Relaxed structures: HfSnS2Se2

One point defect at a time was put into HfSnS2Se2: S vacancy (2-fold site); S-on-Sn antisite; Sn interstitial. The perfect cell has 24 atoms. Its lattice was held, and the atoms relaxed.

HfSnS2Se2 (C2), relaxed in r2SCAN:
{"group": "C2", "cell": {"a": 13.046, "b": 7.494, "c": 7.438, "beta": 123.69}, "sites": [["Hf", "2a", 0, 0.3518, 0], ["Hf", "2b", 0, 0.3547, 0.5], ["S", "4c", 0.0132, 0.1321, 0.2624], ["S", "4c", 0.238, 0.3802, 0.7244], ["Se", "4c", 0.0151, 0.6185, 0.766], ["Se", "4c", 0.2492, 0.882, 0.7554], ["Sn", "4c", 0.2309, 0.6339, 0.4811]]}

HfSnS2Se2 (C2), relaxed in PBEsol:
{"group": "C2", "cell": {"a": 12.9, "b": 7.41, "c": 7.297, "beta": 123.31}, "sites": [["Hf", "2a", 0, 0.3457, 0], ["Hf", "2b", 0, 0.3479, 0.5], ["S", "4c", 0.0168, 0.1244, 0.2656], ["S", "4c", 0.2369, 0.384, 0.7284], ["Se", "4c", 0.0244, 0.6172, 0.7744], ["Se", "4c", 0.2499, 0.3877, 0.2375], ["Sn", "4c", 0.2228, 0.6398, 0.4739]]}

A neutral S vacancy (2-fold site) in HfSnS2Se2 (C2), 24-atom cell, relaxed in r2SCAN (doubtful: the result may have an error that comes from the set-up or the analysis):
23
Lattice="0 -7.4936 0 -6.5219 3.7468 -0.118 1.9526 3.7468 -12.3437" pbc="T T T"
Se -2.265 2.785 -10.983
Se 0.865 0.788 -10.856
S -2.083 -1.192 -10.724
Sn -3.61 0.739 -9.48
Sn -3.402 4.566 -9.343
Hf -0.316 -0.746 -9.013
S -4.651 2.798 -7.961
S -1.213 -2.689 -7.735
Se -4.627 -1.201 -7.677
Se -1.525 1.033 -7.719
Hf -2.458 -1.097 -6.246
Se -3.429 0.917 -4.755
Se -0.112 -0.881 -4.731
S -3.27 -2.816 -4.611
S -0.003 -4.651 -4.504
Hf -4.362 -1.069 -3.241
Sn -1.221 0.986 -3.165
Sn -1.073 -2.755 -3.095
Se -5.253 1.129 -1.753
S -2.255 -0.917 -1.735
S -5.544 -2.615 -1.634
Se -2.109 -4.637 -1.457
Hf -6.201 -0.65 -0.293

A neutral S vacancy (2-fold site) in HfSnS2Se2 (C2), 24-atom cell, relaxed in PBEsol (doubtful: the result may have an error that comes from the set-up or the analysis):
23
Lattice="0 -7.4102 0 -6.4482 3.7051 -0.155 1.8571 3.7051 -12.1565" pbc="T T T"
Se -2.316 2.716 -10.911
Se 0.77 0.829 -10.71
S -2.095 -1.045 -10.613
Sn -3.416 4.58 -9.293
Sn -3.43 0.823 -9.207
Hf -0.328 -0.704 -8.854
S -4.628 2.791 -7.83
S -1.249 -2.676 -7.695
Se -4.615 -1.082 -7.608
Se -1.408 1.082 -7.472
Hf -2.434 -1.122 -6.133
Se -0.119 -0.901 -4.721
Se -3.473 0.891 -4.734
S -3.287 -2.86 -4.608
S -0.028 -4.641 -4.494
Hf -4.37 -1.122 -3.244
Sn -1.094 -2.761 -3.056
Sn -1.276 0.945 -3.127
Se -5.184 1.103 -1.778
S -2.327 -0.956 -1.7
S -5.544 -2.651 -1.65
Se -2.17 -4.612 -1.374
Hf -6.194 -0.665 -0.368

A neutral S-on-Sn antisite in HfSnS2Se2 (C2), 24-atom cell, relaxed in r2SCAN:
24
Lattice="0 -7.4936 0 -6.5219 3.7468 -0.118 1.9526 3.7468 -12.3437" pbc="T T T"
Hf -4.406 2.667 -12.447
Se -2.307 2.829 -10.956
S -2.228 -0.936 -10.846
S 1.009 -2.723 -10.724
Se 0.95 0.951 -10.709
Sn -3.27 0.874 -9.504
Hf -0.367 -1.107 -9.313
S -3.942 4.59 -9.231
S -4.613 3.044 -8.023
Se -4.533 -1.025 -7.837
S -1.135 -2.738 -7.673
Se -1.286 0.909 -7.731
Hf -2.236 -1.149 -6.228
Se -3.448 0.894 -4.8
Se -0.048 -0.833 -4.671
S -3.246 -2.767 -4.627
S -0.034 -4.627 -4.499
Hf -4.386 -1.058 -3.219
Sn -1.27 1.026 -3.172
Sn -0.977 -2.738 -3.011
S -5.573 -2.748 -1.744
S -2.254 -0.91 -1.742
Se -5.326 0.92 -1.569
Se -2.19 -4.586 -1.497

A neutral S-on-Sn antisite in HfSnS2Se2 (C2), 24-atom cell, relaxed in PBEsol:
24
Lattice="0 -7.4102 0 -6.4482 3.7051 -0.155 1.8571 3.7051 -12.1565" pbc="T T T"
Hf -4.51 2.559 -12.304
Se -2.375 2.88 -10.793
S -2.301 -0.897 -10.68
Se 0.895 0.942 -10.592
S 0.929 -2.748 -10.549
Hf -0.391 -1.1 -9.198
Sn -3.271 0.927 -9.222
S -3.802 4.547 -9.241
S -4.571 3.001 -7.96
S -1.327 -2.779 -7.691
Se -4.539 -0.989 -7.707
Se -1.184 0.886 -7.545
Hf -2.299 -1.168 -6.171
Se -3.551 0.874 -4.805
Se -0.069 -0.777 -4.672
S -0.029 -4.566 -4.457
S -3.178 -2.789 -4.54
Hf -4.364 -1.114 -3.171
Sn -1.384 1.064 -3.207
Sn -0.883 -2.645 -2.942
S -5.548 -2.784 -1.762
S -2.256 -0.856 -1.711
Se -2.196 -4.468 -1.451
Se -5.185 0.883 -1.522

A neutral Sn interstitial in HfSnS2Se2 (C2), 24-atom cell, relaxed in r2SCAN:
25
Lattice="0 -7.4936 0 -6.5219 3.7468 -0.118 1.9526 3.7468 -12.3437" pbc="T T T"
Se -2.363 2.79 -11.026
Se 0.736 0.804 -10.858
S 0.989 -2.734 -10.811
S -2.282 -1.015 -10.772
Sn -3.517 4.601 -9.361
Sn -3.307 0.926 -9.275
Hf -0.207 -1.156 -9.222
S -4.642 2.721 -7.95
S -1.335 -2.878 -7.855
Se -4.529 -0.986 -7.764
Se -1.131 0.834 -7.729
Hf -2.289 -1.14 -6.301
Se -3.448 0.834 -4.873
Se -0.049 -0.986 -4.838
S 0.064 -4.772 -4.652
S -3.243 -2.878 -4.746
Hf -4.371 -1.156 -3.38
Sn -1.271 0.926 -3.327
Sn -1.061 -2.893 -3.241
S -5.567 -2.734 -1.791
S -2.297 -1.015 -1.83
Se -5.314 0.804 -1.743
Se -2.216 -4.703 -1.576
Hf -0.005 -4.769 -0.07
Sn -0.005 -0.956 -0.07

A neutral Sn interstitial in HfSnS2Se2 (C2), 24-atom cell, relaxed in PBEsol:
25
Lattice="0 -7.4102 0 -6.4482 3.7051 -0.155 1.8571 3.7051 -12.1565" pbc="T T T"
Se -2.373 2.796 -10.919
S -2.296 -0.999 -10.664
Se 0.57 0.802 -10.715
S 0.954 -2.72 -10.634
Sn -3.597 4.575 -9.267
Hf -0.264 -1.18 -9.085
Sn -3.267 0.942 -9.142
S -1.396 -2.904 -7.765
S -4.661 2.692 -7.824
Se -4.552 -0.937 -7.639
Se -1.109 0.826 -7.582
Hf -2.3 -1.173 -6.225
Se -3.492 0.826 -4.867
Se -0.049 -0.937 -4.811
S -3.205 -2.904 -4.685
S 0.06 -4.718 -4.626
Hf -4.337 -1.18 -3.365
Sn -1.334 0.942 -3.307
Sn -1.004 -2.835 -3.182
S -5.555 -2.72 -1.816
S -2.304 -0.999 -1.785
Se -5.171 0.802 -1.735
Se -2.227 -4.614 -1.531
Hf -0.005 -4.711 -0.069
Sn -0.005 -0.96 -0.069
